In5As3Sb2 (C2)

In5As3Sb2 was modelled from Ga5As3Sb2 (C2; itself made from GaAs by substitution) by replacing Ga by In.

We optimised the atoms and lattice with plane-wave PBE in VASP, keeping the symmetry. For comparison we relaxed it with the machine-learned potential PET-OMAD-S+D3(BJ).

Computing times, on virtual CPUs of a shared server
Method | k-points | One run
PBE (VASP) | 5×5×4 | 5.6 min on 2 CPUs
PET-OMAD-S+D3(BJ) | n/a | under 1 s on 1 CPU
One run is the wall time to compute the 10-atom cell from scratch, at fixed geometry with those k-points, plus any analysis of its bands, orbitals and charges, which differs between methods.

The crystal is monoclinic (C2). Its primitive cell in extended XYZ format, in Å:
10
Lattice="7.1027 -3.1862 -0.0075 7.1027 3.1862 -0.0075 -7.1102 0 7.1306" pbc="T T T"
In 2.777 1.908 1.535
In 1.395 -1.362 4.19
In 7.103 2.102 -0.007
In 5.701 -1.362 2.926
In 4.318 1.908 5.581
As 3.548 -2.873 3.558
As 0.703 0.316 2.187
As 6.393 0.316 4.928
Sb 4.997 0.321 0.726
Sb 2.098 0.321 6.389

Formation energy (eV/atom): PBE gives −0.185, PET-OMAD-S+D3(BJ) gives −0.064
Volume per atom (Å³): PBE gives 32.24, PET-OMAD-S+D3(BJ) gives 29.61
Bulk modulus (GPa): PET-OMAD-S+D3(BJ) gives 53

It has no band gap in PBE.

The measured band gap is 0.12 eV at 13 K (quoted by Lin et al., 2015; on samples of about this composition whose sites are disordered), while PBE gives 0.00 eV.

At 0 K, PET-OMAD-S+D3(BJ) finds no imaginary vibration in a supercell of 40 atoms.